Relaxed structures: SnAs

In SnAs, every As atom was replaced by P or Sb. Each began in the structure of SnAs, and the atoms and the lattice relaxed within its symmetry.

SnSb (Fm-3m), relaxed in PBE (VASP):
{"group": "Fm-3m", "cell": {"a": 6.189}, "sites": [["Sb", "4a", 0, 0, 0], ["Sn", "4b", 0, 0, 0.5]]}

SnSb (Fm-3m), held on the lattice of SnAs, relaxed in PBE (VASP):
{"group": "Fm-3m", "cell": {"a": 5.806}, "sites": [["Sb", "4a", 0, 0, 0], ["Sn", "4b", 0, 0, 0.5]]}
